Relaxed structures: ScSbSe2Te

In ScSbSe2Te, every Sc atom was replaced by In or Bi. Each began in the structure of ScSbSe2Te, and the atoms and the lattice relaxed within its symmetry.

ScSbSe2Te (R3m), relaxed in PBE+D3(BJ) (our DFT code):
{"group": "R3m", "cell": {"a": 3.979, "c": 28.585}, "sites": [["Sb", "3a", 0, 0, 0.5983], ["Sc", "3a", 0, 0, 0.393], ["Se", "3a", 0, 0, 0.0036], ["Se", "3a", 0, 0, 0.7736], ["Te", "3a", 0, 0, 0.2025]]}

ScSbSe2Te (R3m), relaxed in r2SCAN+D3(BJ) (our DFT code):
{"group": "R3m", "cell": {"a": 4.006, "c": 29.062}, "sites": [["Sb", "3a", 0, 0, 0.4007], ["Sc", "3a", 0, 0, 0.6078], ["Se", "3a", 0, 0, 0.2291], ["Se", "3a", 0, 0, 0.9968], ["Te", "3a", 0, 0, 0.7947]]}

ScSbSe2Te (R3m), relaxed in LDA (CP2K):
{"group": "R3m", "cell": {"a": 3.959, "c": 28.369}, "sites": [["Sb", "3a", 0, 0, 0.4015], ["Sc", "3a", 0, 0, 0.6072], ["Se", "3a", 0, 0, 0.227], ["Se", "3a", 0, 0, 0.996], ["Te", "3a", 0, 0, 0.7973]]}

InSbSe2Te (R3m), relaxed in PBE+D3(BJ) (our DFT code):
{"group": "R3m", "cell": {"a": 4.08, "c": 28.303}, "sites": [["In", "3a", 0, 0, 0.6067], ["Sb", "3a", 0, 0, 0.4005], ["Se", "3a", 0, 0, 0.0003], ["Se", "3a", 0, 0, 0.2255], ["Te", "3a", 0, 0, 0.7961]]}

InSbSe2Te (R3m), relaxed in r2SCAN+D3(BJ) (our DFT code):
{"group": "R3m", "cell": {"a": 4.073, "c": 29.114}, "sites": [["In", "3a", 0, 0, 0.3921], ["Sb", "3a", 0, 0, 0.6009], ["Se", "3a", 0, 0, 0.7708], ["Se", "3a", 0, 0, 0.9997], ["Te", "3a", 0, 0, 0.2074]]}

InSbSe2Te (R3m), relaxed in LDA (CP2K):
{"group": "R3m", "cell": {"a": 4.058, "c": 27.992}, "sites": [["In", "3a", 0, 0, 0.6068], ["Sb", "3a", 0, 0, 0.4004], ["Se", "3a", 0, 0, 0.2258], ["Se", "3a", 0, 0, 0.9999], ["Te", "3a", 0, 0, 0.7963]]}

BiSbSe2Te (R3m), relaxed in PBE+D3(BJ) (our DFT code):
{"group": "R3m", "cell": {"a": 4.169, "c": 28.786}, "sites": [["Bi", "3a", 0, 0, 0.6071], ["Sb", "3a", 0, 0, 0.4021], ["Se", "3a", 0, 0, 0.0051], ["Se", "3a", 0, 0, 0.2188], ["Te", "3a", 0, 0, 0.7959]]}

BiSbSe2Te (R3m), relaxed in LDA (CP2K):
{"group": "R3m", "cell": {"a": 4.151, "c": 28.43}, "sites": [["Bi", "3a", 0, 0, 0.3929], ["Sb", "3a", 0, 0, 0.5979], ["Se", "3a", 0, 0, 0.7815], ["Se", "3a", 0, 0, 0.995], ["Te", "3a", 0, 0, 0.2036]]}
